Relaxed structures: AuCuSn2

Films of AuCuSn2 with (001) faces were cut to different thicknesses. Each has the bulk's composition, and bare surfaces. Indices refer to the conventional cell of the ordered crystal (Pnnm). On the hexagonal axes of the simpler crystal in which Cu and Au aren't told apart, (001) is of the type {11-20}. The in-plane lattice was held at the bulk's, and all atoms relaxed.

AuCuSn2 (Pnnm), relaxed in PBEsol (Quantum ESPRESSO):
{"group": "Pnnm", "cell": {"a": 5.225, "b": 7.285, "c": 4.3}, "sites": [["Au", "2a", 0, 0, 0], ["Cu", "2d", 0, 0.5, 0.5], ["Sn", "4g", 0.2322, 0.341, 0]]}

The (001) surface of AuCuSn2 (Pnnm), 4.3 Å film, relaxed in PBEsol (Quantum ESPRESSO):
8
Lattice="5.2241 0 0 0 7.2883 0 0 0 15.1441" pbc="T T F"
Sn 3.813 1.272 6.395
Sn 1.411 6.017 6.395
Cu 0 3.644 6.742
Au 2.612 3.644 6.769
Au 0 0 8.375
Cu 2.612 0 8.402
Sn 1.201 2.373 8.749
Sn 4.023 4.916 8.749

The (001) surface of AuCuSn2 (Pnnm), 6.4 Å film, relaxed in PBEsol (Quantum ESPRESSO):
12
Lattice="5.2241 0 0 0 7.2883 0 0 0 17.2883" pbc="T T F"
Sn 3.8 1.127 6.465
Sn 1.424 6.161 6.465
Au 2.612 3.644 6.627
Cu 0 3.644 6.682
Au 0 0 8.644
Cu 2.612 0 8.644
Sn 1.26 2.364 8.644
Sn 3.964 4.924 8.644
Cu 0 3.644 10.607
Au 2.612 3.644 10.661
Sn 3.8 1.127 10.823
Sn 1.424 6.161 10.823
